Relaxed structures: Li6CoCl8

In Li6CoCl8, one Li atom in 12 was replaced by Mg, Ni or Zn. All runs used one cell of 30 atoms, in which the atoms and the lattice relaxed.

Li6CoCl8 (I4/mmm), spin-polarized, relaxed in PBEsol (VASP):
{"group": "I4/mmm", "cell": {"a": 7.138, "c": 10.097}, "sites": [["Cl", "4d", 0, 0.5, 0.25], ["Cl", "4e", 0, 0, 0.2383], ["Cl", "8h", 0.2383, 0.2383, 0], ["Co", "2a", 0, 0, 0], ["Li", "4c", 0, 0.5, 0], ["Li", "8f", 0.25, 0.25, 0.25]]}

Mg substituting for Li in Li6CoCl8 (I4/mmm), 1 in 12, spin-polarized, relaxed in PBEsol (VASP):
{"group": "C2/m", "cell": {"a": 10.081, "b": 10.149, "c": 10.095, "beta": 90.04}, "sites": [["Cl", "4g", 0, 0.251, 0], ["Cl", "4h", 0, 0.2535, 0.5], ["Cl", "4i", 0.0067, 0.5, 0.7439], ["Cl", "4i", 0.0085, 0, 0.2547], ["Cl", "4i", 0.246, 0.5, 0.5053], ["Cl", "4i", 0.2493, 0.5, 0.9897], ["Cl", "8j", 0.2498, 0.2618, 0.7472], ["Co", "4i", 0.2493, 0, 0.249], ["Li", "2a", 0, 0, 0], ["Li", "2b", 0, 0.5, 0], ["Li", "2c", 0, 0, 0.5], ["Li", "4e", 0.25, 0.25, 0], ["Li", "4f", 0.25, 0.25, 0.5], ["Li", "8j", 0.0006, 0.2436, 0.7566], ["Mg", "2d", 0, 0.5, 0.5]]}

Ni substituting for Li in Li6CoCl8 (I4/mmm), 1 in 12, spin-polarized, relaxed in PBEsol (VASP):
{"group": "C2/m", "cell": {"a": 10.037, "b": 10.103, "c": 10.043, "beta": 90.21}, "sites": [["Cl", "4g", 0, 0.2523, 0], ["Cl", "4h", 0, 0.2534, 0.5], ["Cl", "4i", 0.0081, 0.5, 0.7355], ["Cl", "4i", 0.0101, 0, 0.2539], ["Cl", "4i", 0.2383, 0.5, 0.5073], ["Cl", "4i", 0.2485, 0.5, 0.9891], ["Cl", "8j", 0.2495, 0.2609, 0.7486], ["Co", "4i", 0.2487, 0.5, 0.7489], ["Li", "2a", 0, 0, 0], ["Li", "2b", 0, 0.5, 0], ["Li", "2c", 0, 0, 0.5], ["Li", "4e", 0.25, 0.25, 0], ["Li", "4f", 0.25, 0.25, 0.5], ["Li", "8j", 0.0002, 0.2467, 0.2481], ["Ni", "2d", 0, 0.5, 0.5]]}

Zn substituting for Li in Li6CoCl8 (I4/mmm), 1 in 12, spin-polarized, relaxed in PBEsol (VASP):
{"group": "C2/m", "cell": {"a": 10.063, "b": 10.151, "c": 10.067, "beta": 90.05}, "sites": [["Cl", "4g", 0, 0.2522, 0], ["Cl", "4h", 0, 0.2524, 0.5], ["Cl", "4i", 0.0078, 0.5, 0.7618], ["Cl", "4i", 0.008, 0, 0.2458], ["Cl", "4i", 0.2421, 0.5, 0.9936], ["Cl", "4i", 0.2489, 0.5, 0.5101], ["Cl", "8j", 0.25, 0.2384, 0.2477], ["Co", "4i", 0.2496, 0, 0.2503], ["Li", "2a", 0, 0, 0], ["Li", "2c", 0, 0, 0.5], ["Li", "2d", 0, 0.5, 0.5], ["Li", "4e", 0.25, 0.25, 0], ["Li", "4f", 0.25, 0.25, 0.5], ["Li", "8j", 0.0006, 0.2434, 0.7451], ["Zn", "2b", 0, 0.5, 0]]}
